Relaxed structures: SrGa2Al2

In SrGa2Al2, every Sr atom was replaced by Ca or Ba. Each began in the structure of SrGa2Al2, and the atoms and the lattice relaxed within its symmetry.

CaGa2Al2 (Imm2), held on the lattice of SrGa2Al2, relaxed in PBEsol (GPAW):
{"group": "Imm2", "cell": {"a": 4.369, "b": 4.458, "c": 10.93}, "sites": [["Al", "2a", 0, 0, 0.7501], ["Al", "2b", 0, 0.5, 0.616], ["Ca", "2b", 0, 0.5, 0.9952], ["Ga", "2a", 0, 0, 0.2525], ["Ga", "2b", 0, 0.5, 0.3862]]}
